Relaxed structures: Au

In pure Au, one Au atom in 27 was replaced by Mg, Ti or As. All runs used one cell of 27 atoms, in which the atoms and the lattice relaxed.

Mg substituting for Au in Au (Fm-3m), 1 in 27, relaxed in r2SCAN:
{"group": "Fm-3m", "cell": {"a": 12.366}, "sites": [["Au", "24e", 0, 0, 0.3335], ["Au", "32f", 0.1669, 0.1669, 0.3331], ["Au", "48h", 0, 0.165, 0.165], ["Mg", "4a", 0, 0, 0]]}

Mg substituting for Au in Au (Fm-3m), 1 in 27, relaxed in PBEsol:
{"group": "Fm-3m", "cell": {"a": 12.242}, "sites": [["Au", "24e", 0, 0, 0.3334], ["Au", "32f", 0.1668, 0.1668, 0.3332], ["Au", "48h", 0, 0.1654, 0.1654], ["Mg", "4a", 0, 0, 0]]}

Mg substituting for Au in Au (Fm-3m), 1 in 27, relaxed in r2SCAN+SOC:
{"group": "Fm-3m", "cell": {"a": 12.323}, "sites": [["Au", "24e", 0, 0, 0.3334], ["Au", "32f", 0.1669, 0.1669, 0.3331], ["Au", "48h", 0, 0.1651, 0.1651], ["Mg", "4a", 0, 0, 0]]}

Mg substituting for Au in Au (Fm-3m), 1 in 27, relaxed in HSE06:
{"group": "Fm-3m", "cell": {"a": 12.374}, "sites": [["Au", "24e", 0, 0, 0.3334], ["Au", "32f", 0.1668, 0.1668, 0.3332], ["Au", "48h", 0, 0.1653, 0.1653], ["Mg", "4a", 0, 0, 0]]}

As substituting for Au in Au (Fm-3m), 1 in 27, relaxed in r2SCAN:
{"group": "Fm-3m", "cell": {"a": 12.389}, "sites": [["As", "4a", 0, 0, 0], ["Au", "24e", 0, 0, 0.3335], ["Au", "32f", 0.1667, 0.1667, 0.3333], ["Au", "48h", 0, 0.1669, 0.1669]]}

As substituting for Au in Au (Fm-3m), 1 in 27, relaxed in PBEsol:
{"group": "Fm-3m", "cell": {"a": 12.262}, "sites": [["As", "4a", 0, 0, 0], ["Au", "24e", 0, 0, 0.3335], ["Au", "32f", 0.1667, 0.1667, 0.3333], ["Au", "48h", 0, 0.1667, 0.1667]]}

As substituting for Au in Au (Fm-3m), 1 in 27, relaxed in r2SCAN+SOC:
{"group": "Fm-3m", "cell": {"a": 12.348}, "sites": [["As", "4a", 0, 0, 0], ["Au", "24e", 0, 0, 0.3335], ["Au", "32f", 0.1667, 0.1667, 0.3333], ["Au", "48h", 0, 0.167, 0.167]]}

As substituting for Au in Au (Fm-3m), 1 in 27, relaxed in HSE06:
{"group": "Fm-3m", "cell": {"a": 12.396}, "sites": [["As", "4a", 0, 0, 0], ["Au", "24e", 0, 0, 0.3336], ["Au", "32f", 0.1668, 0.1668, 0.3332], ["Au", "48h", 0, 0.1667, 0.1667]]}
